Relaxed structures: CuSb2AlTe5

One point defect at a time was put into CuSb2AlTe5: Al-on-Cu antisite; Sb vacancy (site 1 of 2); Te vacancy (site 1 of 5). The perfect cell has 36 atoms. Its lattice was held, and the atoms relaxed.

CuSb2AlTe5 (P3m1), relaxed in PBE+D3(BJ) (Quantum ESPRESSO):
{"group": "P3m1", "cell": {"a": 4.117, "c": 16.359}, "sites": [["Al", "1c", "2/3", "1/3", 0.9109], ["Cu", "1a", 0, 0, 0.1043], ["Sb", "1b", "1/3", "2/3", 0.3058], ["Sb", "1b", "1/3", "2/3", 0.6832], ["Te", "1a", 0, 0, 0.4161], ["Te", "1a", 0, 0, 0.8144], ["Te", "1b", "1/3", "2/3", 0.0055], ["Te", "1c", "2/3", "1/3", 0.1849], ["Te", "1c", "2/3", "1/3", 0.575]]}

A neutral Al-on-Cu antisite in CuSb2AlTe5 (P3m1), 36-atom cell, relaxed in PBE+D3(BJ) (Quantum ESPRESSO):
{"group": "P3m1", "cell": {"a": 8.235, "c": 16.359}, "sites": [["Al", "1b", "1/3", "2/3", 0.1061], ["Al", "1c", "2/3", "1/3", 0.9036], ["Al", "3d", 0.1659, 0.3317, 0.9096], ["Cu", "3d", 0.3347, 0.1674, 0.1018], ["Sb", "1a", 0, 0, 0.3214], ["Sb", "1a", 0, 0, 0.6797], ["Sb", "3d", 0.0024, 0.5012, 0.6833], ["Sb", "3d", 0.5002, 0.0004, 0.3063], ["Te", "1a", 0, 0, 0.0048], ["Te", "1b", "1/3", "2/3", 0.4167], ["Te", "1b", "1/3", "2/3", 0.8139], ["Te", "1c", "2/3", "1/3", 0.1843], ["Te", "1c", "2/3", "1/3", 0.5768], ["Te", "3d", 0.163, 0.3261, 0.1863], ["Te", "3d", 0.1678, 0.3355, 0.5735], ["Te", "3d", 0.3313, 0.1656, 0.8128], ["Te", "3d", 0.3403, 0.1702, 0.4201], ["Te", "3d", 0.5007, 0.0013, 0.0039]]}

A neutral Sb vacancy (site 1 of 2) in CuSb2AlTe5 (P3m1), 36-atom cell, relaxed in PBE+D3(BJ) (Quantum ESPRESSO):
{"group": "P3m1", "cell": {"a": 8.235, "c": 16.359}, "sites": [["Al", "1c", "2/3", "1/3", 0.8988], ["Al", "3d", 0.1639, 0.3277, 0.9068], ["Cu", "1b", "1/3", "2/3", 0.0994], ["Cu", "3d", 0.3381, 0.169, 0.1055], ["Sb", "1a", 0, 0, 0.304], ["Sb", "3d", 0.0067, 0.5034, 0.3114], ["Sb", "3d", 0.009, 0.5045, 0.6755], ["Te", "1a", 0, 0, 0.0067], ["Te", "1b", "1/3", "2/3", 0.427], ["Te", "1b", "1/3", "2/3", 0.8155], ["Te", "1c", "2/3", "1/3", 0.1895], ["Te", "1c", "2/3", "1/3", 0.5735], ["Te", "3d", 0.1564, 0.3127, 0.5793], ["Te", "3d", 0.1672, 0.3343, 0.1851], ["Te", "3d", 0.3306, 0.1653, 0.8134], ["Te", "3d", 0.3309, 0.1655, 0.4177], ["Te", "3d", 0.5008, 0.0016, 0.006]]}

A neutral Te vacancy (site 1 of 5) in CuSb2AlTe5 (P3m1), 36-atom cell, relaxed in PBE+D3(BJ) (Quantum ESPRESSO):
{"group": "P3m1", "cell": {"a": 8.235, "c": 16.359}, "sites": [["Al", "1c", "2/3", "1/3", 0.9132], ["Al", "3d", 0.1776, 0.3552, 0.9075], ["Cu", "1b", "1/3", "2/3", 0.1055], ["Cu", "3d", 0.3447, 0.1723, 0.1074], ["Sb", "1a", 0, 0, 0.3002], ["Sb", "1a", 0, 0, 0.6882], ["Sb", "3d", 0.005, 0.5025, 0.3077], ["Sb", "3d", 0.5056, 0.0112, 0.6794], ["Te", "1b", "1/3", "2/3", 0.4255], ["Te", "1b", "1/3", "2/3", 0.8067], ["Te", "1c", "2/3", "1/3", 0.1943], ["Te", "1c", "2/3", "1/3", 0.5637], ["Te", "3d", 0.1631, 0.3263, 0.1781], ["Te", "3d", 0.1652, 0.3304, 0.5763], ["Te", "3d", 0.3296, 0.1648, 0.8201], ["Te", "3d", 0.3307, 0.1654, 0.4132], ["Te", "3d", 0.5017, 0.0034, 0.0095]]}
